Relaxed structures: In4AlAs4Sb

One point defect at a time was put into In4AlAs4Sb: As vacancy (site 4 of 4); Sb interstitial. The perfect cell has 30 atoms. Its lattice was held, and the atoms relaxed.

In4AlAs4Sb (Cm), relaxed in PBEsol (VASP):
{"group": "Cm", "cell": {"a": 7.487, "b": 4.323, "c": 17.748, "beta": 98.08}, "sites": [["Al", "2a", 0.3466, 0.5, 0.5404], ["As", "2a", 0.0008, 0, 0.0023], ["As", "2a", 0.1011, 0.5, 0.8028], ["As", "2a", 0.3003, 0.5, 0.4011], ["As", "2a", 0.4006, 0, 0.2017], ["In", "2a", 0.0507, 0, 0.1521], ["In", "2a", 0.151, 0.5, 0.9528], ["In", "2a", 0.251, 0, 0.753], ["In", "2a", 0.4504, 0, 0.3513], ["Sb", "2a", 0.1973, 0, 0.5925]]}

A neutral As vacancy (site 4 of 4) in In4AlAs4Sb (Cm), 30-atom cell, relaxed in PBEsol (VASP):
29
Lattice="6.4841 -3.7436 0 6.4841 3.7436 0 -2.1614 1.2479 17.5713" pbc="T T T"
As 4.328 0.036 0.149
As 6.455 3.721 0.149
As 8.668 -0.013 0.206
In 4.358 0.197 2.836
In 6.331 3.614 2.836
In 8.931 -0.165 2.914
As 2.187 -1.26 3.527
As 6.507 -1.264 3.527
In 4.291 2.514 5.689
In 2.142 -1.232 6.155
In 6.46 -1.239 6.155
As 10.784 1.183 6.94
As 2.206 1.3 6.94
As 6.395 1.299 6.929
Al 10.796 1.198 9.421
Al 2.199 1.282 9.421
Al 6.436 1.275 9.413
Sb 0.024 0.021 10.354
Sb 4.317 -0.031 10.354
Sb 8.61 0.02 10.378
In 0.003 0.006 13.214
In 4.319 -0.005 13.214
In 8.63 0.009 13.247
As 4.328 2.493 14.122
As 6.467 -1.253 14.151
As 2.157 -1.231 14.151
In 6.481 -1.232 16.826
In 4.337 2.488 16.799
In 8.63 2.491 16.826

A neutral Sb interstitial in In4AlAs4Sb (Cm), 30-atom cell, spin-polarized, relaxed in PBEsol (VASP):
31
Lattice="6.4841 -3.7436 0 6.4841 3.7436 0 -2.1614 1.2479 17.5713" pbc="T T T"
As 4.414 -0.021 0.031
As 0.125 0.008 0.09
As 8.841 -0.07 0.262
In 0.095 0.014 2.715
In 4.391 -0.028 2.661
In 8.779 -0.036 2.851
As 2.243 -1.25 3.566
As 6.553 -1.237 3.561
As 4.464 2.451 3.572
In 2.22 -1.199 6.171
In 6.524 -1.181 6.166
In 4.421 2.535 6.165
As 2.222 1.316 6.935
As 4.383 -2.456 7.002
As 6.549 1.306 7.057
Al 2.207 1.339 9.346
Al 4.423 -2.396 9.426
Al 6.564 1.375 9.486
Sb 8.724 0.087 10.236
Sb 4.362 0.108 10.25
Sb 0.096 0.133 10.355
In 3.793 -0.184 12.94
In 8.316 -0.02 12.951
In 0.232 0.455 13.138
As 6.059 -0.885 14.125
As 8.371 2.255 14.162
Sb 5.176 2.156 14.316
As 2.567 1.738 14.381
In 6.574 -1.217 16.745
In 8.745 2.436 16.794
In 4.54 2.45 17.041
